VNbO4 (P21/m)

The starting structure is that of VO2 (Pnma), with 1/2 of the V replaced by Nb in one ordered arrangement.

How was it computed?
Structure relaxed by PBEsol in the program VASP. Also run on that structure: SCAN (VASP). Relaxed separately: the machine-learned potential PET-OMat-S.

Computing times, on virtual CPUs of a shared Intel Xeon server
Method | k-points | One run
PBEsol (VASP) | 5×8×4 | 3.2 min on 12 CPUs
SCAN (VASP) | 5×8×4 | 16 min on 12 CPUs
HSE06 (VASP) | 3×5×2 | 16 min on 16 CPUs
PET-OMat-S | n/a | under 1 s on 1 CPU
One run is the wall time to compute the 12-atom cell from scratch, at fixed geometry with those k-points, plus any analysis of its bands, orbitals and charges, which differs between methods.

The relaxed crystal lies within 0.1 Å of the higher symmetry Pmma. In a test of crystals so near a higher symmetry, about one in twenty had stopped over 1 meV per atom short of its minimum. The density of states is a broadened average over interpolated bands, and can be 20% or more from the value at the Fermi level itself. The spins were started parallel, and another order may lie lower. The k-mesh alone can make changes of about 3% in the density of states, so its trend here is hardly resolved.

Where are the atoms?
{"space_group": "P21/m (No. 11)", "abc_angstrom": [6.132, 3.893, 8.838], "angles": [90, 90.01, 90], "sites": [["O", "2e", 0.9998, 0.25, 0.0843], ["O", "2e", 0.2437, 0.75, 0.2671], ["O", "2e", 0.4996, 0.25, 0.4135], ["O", "2e", 0.2458, 0.25, 0.7339], ["V", "2e", 0.5006, 0.25, 0.6209], ["Nb", "2e", 0.0006, 0.25, 0.8496]]}

What does the calculation predict?
Property | Method and value
Band gap (eV) | PBEsol gives 0.00, SCAN gives 0.16
Formation energy (eV/atom) | PBEsol gives −2.492
Spin moment per atom (μB) | PBEsol gives 0.33, SCAN gives 0.33
Volume per atom (Å³) | PBEsol gives 17.58, PET-OMat-S gives 19.09
Bulk modulus (GPa) | PET-OMat-S gives 94
Density of states within 0.4 eV of E_F (states/eV per atom) | PBEsol gives 0.34

It has no band gap in PBEsol, and the states at the Fermi level are mainly V d and Nb d.

What has been measured?
A sample of this composition has been made, with a cell that fits P42/mnm (Ding et al., 2023).

What is known of its stability?
At 0 K, PET-OMat-S finds no imaginary vibration in a supercell of 48 atoms.